Relaxed structures: Li2S

One point defect at a time was put into Li2S: Li vacancy; S vacancy; H interstitial. The perfect cell has 48 atoms. Its lattice was held, and the atoms relaxed.

A neutral Li vacancy in Li2S (Fm-3m), 48-atom cell, relaxed in PBEsol (GPAW):
{"group": "I-43m", "cell": {"a": 11.387}, "sites": [["Li", "6b", 0, 0, 0.5], ["Li", "8c", 0.2464, 0.2464, 0.7536], ["Li", "12d", 0, 0.25, 0.5], ["Li", "12e", 0, 0, 0.2354], ["Li", "24g", 0.0035, 0.2509, 0.2509], ["S", "8c", 0.1312, 0.1312, 0.1312], ["S", "24g", 0.1232, 0.1232, 0.6266]]}

A neutral S vacancy in Li2S (Fm-3m), 48-atom cell, relaxed in PBEsol (GPAW):
{"group": "Im-3m", "cell": {"a": 11.387}, "sites": [["Li", "16f", 0.1251, 0.1251, 0.1251], ["Li", "48k", 0.125, 0.125, 0.3748], ["S", "6b", 0, 0, 0.5], ["S", "24h", 0, 0.2496, 0.2496]]}

A neutral H interstitial in Li2S (Fm-3m), 48-atom cell, spin-polarized, relaxed in r2SCAN (our DFT code):
{"group": "Im-3m", "cell": {"a": 11.381}, "sites": [["H", "2a", 0, 0, 0], ["Li", "16f", 0.124, 0.124, 0.124], ["Li", "48k", 0.1246, 0.3747, 0.3747], ["S", "8c", 0.25, 0.25, 0.25], ["S", "12d", 0, 0.25, 0.5], ["S", "12e", 0, 0, 0.2523]]}

A neutral H interstitial in Li2S (Fm-3m), 48-atom cell, spin-polarized, relaxed in PBEsol (GPAW):
{"group": "Im-3m", "cell": {"a": 11.387}, "sites": [["H", "2a", 0, 0, 0], ["Li", "16f", 0.1236, 0.1236, 0.1236], ["Li", "48k", 0.1247, 0.3746, 0.3746], ["S", "8c", 0.25, 0.25, 0.25], ["S", "12d", 0, 0.25, 0.5], ["S", "12e", 0, 0, 0.2524]]}
